Relaxed structures: SrCuO2

In SrCuO2, one Cu atom in 8 was replaced by Mg or Cd. All runs used one cell of 32 atoms, in which the atoms and the lattice relaxed.

SrCuO2 (Cmcm), relaxed in r2SCAN+D3(BJ):
{"group": "Cmcm", "cell": {"a": 3.562, "b": 16.1, "c": 3.916}, "sites": [["Cu", "4c", 0, 0.4387, 0.75], ["O", "4c", 0, 0.3213, 0.75], ["O", "4c", 0, 0.4445, 0.25], ["Sr", "4c", 0, 0.1677, 0.75]]}

Mg substituting for Cu in SrCuO2 (Cmcm), 1 in 8, relaxed in r2SCAN:
32
Lattice="0 0 7.8578 7.1612 -0.0028 3.9289 1.7871 8.1334 -3.9289" pbc="T T T"
O 3.592 5.232 -0.982
Mg 3.593 7.199 -0.982
Cu 1.787 1.035 0.98
O 1.783 2.928 0.96
Sr 1.79 5.382 0.999
Sr 5.368 5.366 1.005
O 7.153 7.213 0.983
O 3.585 7.278 1.01
O 5.35 0.872 2.947
O 1.784 0.994 2.947
Sr 3.58 2.716 2.947
Sr 7.159 2.71 2.947
O 3.582 5.199 2.947
O 7.157 5.222 2.947
Cu 3.585 7.123 2.947
Cu 7.157 7.121 2.947
Cu 1.787 1.035 4.913
Cu 5.369 0.975 4.912
O 1.783 2.928 4.933
O 5.373 2.879 4.906
Sr 1.79 5.382 4.894
Sr 5.368 5.366 4.889
O 7.153 7.213 4.91
O 3.585 7.278 4.883
O 1.789 0.918 6.876
O 5.389 0.876 6.876
Sr 3.583 2.729 6.876
Sr 7.153 2.726 6.876
O 7.152 5.223 6.876
Cu 7.15 7.119 6.876
Cu 5.369 0.975 8.84
O 5.373 2.879 8.845

Mg substituting for Cu in SrCuO2 (Cmcm), 1 in 8, relaxed in PBEsol:
32
Lattice="0 0 7.8302 7.1167 -0.0034 3.9151 1.7754 8.0788 -3.9151" pbc="T T T"
O 3.57 5.185 -0.979
Mg 3.574 7.151 -0.979
Cu 1.776 1.036 0.977
O 1.771 2.919 0.953
Sr 1.778 5.343 0.996
Sr 5.335 5.327 1.002
O 3.562 7.227 1.016
O 7.108 7.162 0.979
O 5.314 0.866 2.936
O 1.772 1.003 2.936
Sr 3.559 2.699 2.936
Sr 7.114 2.691 2.936
O 3.56 5.154 2.936
O 7.113 5.174 2.936
Cu 3.563 7.067 2.936
Cu 7.113 7.065 2.936
Cu 1.776 1.036 4.895
Cu 5.336 0.974 4.894
O 1.771 2.919 4.919
O 5.339 2.869 4.889
Sr 1.778 5.343 4.877
Sr 5.335 5.327 4.871
O 3.562 7.227 4.857
O 7.108 7.162 4.893
O 1.777 0.91 6.851
O 5.358 0.87 6.851
Sr 3.561 2.709 6.851
Sr 7.107 2.709 6.851
O 7.107 5.176 6.851
Cu 7.102 7.063 6.851
Cu 5.336 0.974 8.809
O 5.339 2.869 8.814

Mg substituting for Cu in SrCuO2 (Cmcm), 1 in 8, relaxed in r2SCAN+D3(BJ):
32
Lattice="0 0 7.8298 7.0918 -0.0033 3.9149 1.7692 8.1182 -3.9149" pbc="T T T"
O 3.556 5.221 -0.979
Mg 3.559 7.185 -0.979
Cu 1.77 1.032 0.977
O 1.766 2.923 0.958
Sr 1.773 5.369 0.994
Sr 5.316 5.354 1
O 7.084 7.2 0.979
O 3.55 7.263 1.006
O 5.298 0.87 2.936
O 1.765 0.99 2.936
Sr 3.545 2.714 2.936
Sr 7.089 2.708 2.936
O 3.547 5.188 2.936
O 7.089 5.209 2.936
Cu 3.55 7.108 2.936
Cu 7.086 7.106 2.936
Cu 1.77 1.032 4.895
Cu 5.317 0.974 4.894
O 1.766 2.923 4.914
O 5.32 2.876 4.889
Sr 1.773 5.369 4.878
Sr 5.316 5.354 4.872
O 7.084 7.2 4.893
O 3.55 7.263 4.866
O 1.771 0.915 6.851
O 5.337 0.874 6.851
Sr 3.549 2.726 6.851
Sr 7.084 2.725 6.851
O 7.083 5.211 6.851
Cu 7.081 7.104 6.851
Cu 5.317 0.974 8.808
O 5.32 2.876 8.813

Mg substituting for Cu in SrCuO2 (Cmcm), 1 in 8, relaxed in HSE06:
32
Lattice="0 0 7.893 7.1804 -0.0025 3.9465 1.7922 8.1151 -3.9465" pbc="T T T"
O 3.603 5.216 -0.987
Mg 3.6 7.183 -0.987
Cu 1.789 1.033 0.982
O 1.784 2.921 0.961
Sr 1.799 5.367 1.005
Sr 5.378 5.353 1.01
O 7.174 7.19 0.988
O 3.594 7.268 1
O 5.368 0.877 2.96
O 1.784 0.998 2.96
Sr 3.591 2.707 2.96
Sr 7.181 2.713 2.96
O 3.594 5.164 2.96
O 7.174 5.22 2.96
Cu 3.594 7.091 2.96
Cu 7.175 7.112 2.96
Cu 1.789 1.033 4.937
Cu 5.387 0.967 4.934
O 5.39 2.865 4.93
Sr 1.799 5.367 4.915
Sr 5.378 5.353 4.91
O 7.174 7.19 4.932
O 3.594 7.268 4.92
O 1.784 2.921 4.959
O 1.791 0.93 6.906
O 5.407 0.882 6.906
Sr 3.59 2.729 6.906
Sr 7.173 2.727 6.906
O 7.173 5.219 6.906
Cu 7.172 7.108 6.906
Cu 5.387 0.967 8.879
O 5.39 2.865 8.883

Cd substituting for Cu in SrCuO2 (Cmcm), 1 in 8, relaxed in r2SCAN:
32
Lattice="0 0 7.952 7.1302 -0.1657 3.976 1.595 8.1106 -3.976" pbc="T T T"
O 3.609 5.063 -0.994
Cd 4.082 7.183 -0.994
Cu 1.649 1.024 0.988
O 1.64 2.921 0.956
Sr 1.693 5.411 0.965
O 6.96 7.057 1.039
Sr 5.267 5.182 1.056
O 3.45 7.239 1.126
O 5.116 0.701 2.982
O 1.647 1.029 2.982
Sr 7.022 2.529 2.982
Sr 3.453 2.677 2.982
O 7.06 5.065 2.982
O 3.52 5.172 2.982
Cu 6.973 6.975 2.982
Cu 3.481 7.088 2.982
O 3.45 7.239 4.838
O 5.225 2.734 4.94
Sr 5.267 5.182 4.908
O 6.96 7.057 4.925
Cu 5.233 0.835 4.97
Cu 1.649 1.024 4.976
O 1.64 2.921 5.008
Sr 1.693 5.411 4.999
O 5.26 0.751 6.958
O 1.652 0.872 6.958
Sr 3.477 2.619 6.958
Sr 7.02 2.585 6.958
O 7.079 5.065 6.958
Cu 6.919 6.939 6.958
Cu 5.233 0.835 8.946
O 5.225 2.734 8.976

Cd substituting for Cu in SrCuO2 (Cmcm), 1 in 8, relaxed in PBEsol:
32
Lattice="0 0 7.9179 7.0922 -0.165 3.9589 1.586 8.0517 -3.9589" pbc="T T T"
O 3.599 5.025 -0.99
Cd 4.09 7.137 -0.99
Cu 1.638 1.022 0.985
O 1.631 2.91 0.95
Sr 1.681 5.373 0.959
O 6.917 7.003 1.03
Sr 5.235 5.141 1.052
O 3.419 7.184 1.118
O 5.088 0.696 2.969
O 1.637 1.027 2.969
Sr 6.986 2.512 2.969
Sr 3.436 2.658 2.969
O 7.024 5.015 2.969
O 3.504 5.12 2.969
Cu 6.928 6.916 2.969
Cu 3.466 7.027 2.969
O 3.419 7.184 4.82
Cu 5.206 0.834 4.948
O 5.197 2.723 4.919
Sr 5.235 5.141 4.886
O 6.917 7.003 4.909
Cu 1.638 1.022 4.954
O 1.631 2.91 4.988
Sr 1.681 5.373 4.979
O 5.233 0.747 6.928
O 1.646 0.865 6.928
Sr 3.46 2.601 6.928
Sr 6.983 2.567 6.928
O 7.048 5.016 6.928
Cu 6.874 6.879 6.928
Cu 5.206 0.834 8.908
O 5.197 2.723 8.937

Cd substituting for Cu in SrCuO2 (Cmcm), 1 in 8, relaxed in r2SCAN+D3(BJ):
32
Lattice="0 0 7.9114 7.0579 -0.212 3.9557 1.5255 8.0806 -3.9557" pbc="T T T"
O 3.555 5.043 -0.989
Cd 4.093 7.179 -0.989
Sr 1.657 5.389 0.948
Cu 1.597 1.003 0.987
O 1.585 2.901 0.952
Sr 5.184 5.13 1.046
O 6.865 6.995 1.029
O 3.396 7.201 1.113
O 5 0.651 2.967
O 1.583 1.001 2.967
Sr 6.916 2.478 2.967
Sr 3.378 2.657 2.967
O 6.969 5.002 2.967
O 3.466 5.136 2.967
Cu 6.872 6.912 2.967
Cu 3.425 7.05 2.967
O 3.396 7.201 4.821
Cu 5.147 0.796 4.948
Cu 1.597 1.003 4.947
O 5.131 2.693 4.915
Sr 5.184 5.13 4.887
O 6.865 6.995 4.905
O 1.585 2.901 4.982
Sr 1.657 5.389 4.985
O 5.176 0.713 6.922
O 1.598 0.855 6.922
Sr 6.923 2.538 6.922
Sr 3.411 2.596 6.922
O 7.006 5.001 6.922
Cu 6.839 6.87 6.922
Cu 5.147 0.796 8.897
O 5.131 2.693 8.93

Cd substituting for Cu in SrCuO2 (Cmcm), 1 in 8, relaxed in HSE06 (doubtful: this method may have relaxed the cell to another structure than the given one):
32
Lattice="0 0 8.1205 7.161 -0.0873 4.0602 1.6898 8.0549 -4.0602" pbc="T T T"
O 3.635 5.045 -1.015
Cd 3.88 7.107 -1.015
Cu 1.718 1.042 1.009
O 1.701 2.936 0.97
Sr 1.717 5.361 1.035
Sr 5.346 5.221 1.052
O 7.073 7.064 1.22
O 3.522 7.167 1.216
O 5.234 0.772 3.045
O 1.731 1.055 3.045
Sr 7.108 2.575 3.045
Sr 3.547 2.676 3.045
O 7.122 5.128 3.045
O 3.575 5.195 3.045
Cu 7.086 6.995 3.045
Cu 3.535 7.059 3.045
O 7.073 7.064 4.871
O 3.522 7.167 4.874
O 5.306 2.781 5.036
Sr 5.346 5.221 5.038
Cu 5.311 0.885 5.059
Cu 1.718 1.042 5.081
O 1.701 2.936 5.12
Sr 1.717 5.361 5.056
O 1.724 0.845 7.105
O 5.338 0.799 7.105
Sr 3.529 2.624 7.105
Sr 7.093 2.631 7.105
O 7.112 5.096 7.105
Cu 6.978 6.964 7.105
Cu 5.311 0.885 9.152
O 5.306 2.781 9.175
